GeSi4C2 (R3m)

The starting structure is that of Si (Fd-3m), with 2/7 of the Si replaced by C and 1/7 of the Si replaced by Ge in one ordered arrangement.

Method
Our DFT code relaxed the cell in r2SCAN, with our DFT code's soft PAW datasets, plane waves to 500 eV, Gaussian smearing of 0.1 eV. A copy was also relaxed with the hybrid HSE06 (our DFT code) and PBEsol (our DFT code).

Computing times, on virtual CPUs of a shared Intel Xeon server
Method | k-points | One run
r2SCAN (our DFT code) | 10×10×10 | 2.5 min on 6 CPUs
r2SCAN (VASP) | 10×10×10 | not given
PBEsol (our DFT code) | 10×10×10 | 3.9 min on 2 CPUs
r2SCAN+D3(BJ)-ATM (our DFT code) | 10×10×10 | 7.5 min on 1 CPU
HSE06 (our DFT code) | 10×10×10 | 5.1 min on 16 CPUs
One run is the wall time to compute the 14-atom cell from scratch, at fixed geometry with those k-points, plus any analysis of its bands, orbitals and charges, which differs between methods.

The formation energy's elemental references include diamond-cubic C. HSE06 tends to make a metal's bands too wide and its moments too large, so a GGA is often nearer to measurement. The density of states is a broadened average over interpolated bands, and can be 20% or more from the value at the Fermi level itself.

Structure
The crystal is trigonal (R3m). Its primitive cell in extended XYZ format, in Å:
14
Lattice="-1.6909 -2.9287 0 3.3818 0 0 0 1.9525 20.3207" pbc="T T T"
C 1.691 -0.976 16.127
C 1.691 0.976 10.263
C 0 0 4.182
C 1.691 -0.976 0.694
Si 1.691 -0.976 18.032
Si 1.691 0.976 19.109
Si 0 0 15.576
Si 1.691 0.976 12.159
Si 0 0 13.235
Si 0 0 6.083
Si 0 -1.952 3.613
Si 0 -1.952 1.258
Ge 1.691 -0.976 9.629
Ge 1.691 -0.976 7.206

Stability
At 0 K, the machine-learned potential PET-OMAD-S finds no imaginary vibration in a supercell of 56 atoms. In r2SCAN it is unstable against its elements.

Properties
Formation energy (eV/atom): r2SCAN gives 0.316, HSE06 gives 0.357, PBEsol gives 0.312
Volume per atom (Å³): r2SCAN gives 14.38, HSE06 gives 14.32, PBEsol gives 14.14
Density of states within 0.4 eV of E_F (states/eV per atom): r2SCAN gives 0.16, HSE06 gives 0.13, PBEsol gives 0.21

It has no band gap in r2SCAN. It has none in HSE06 either.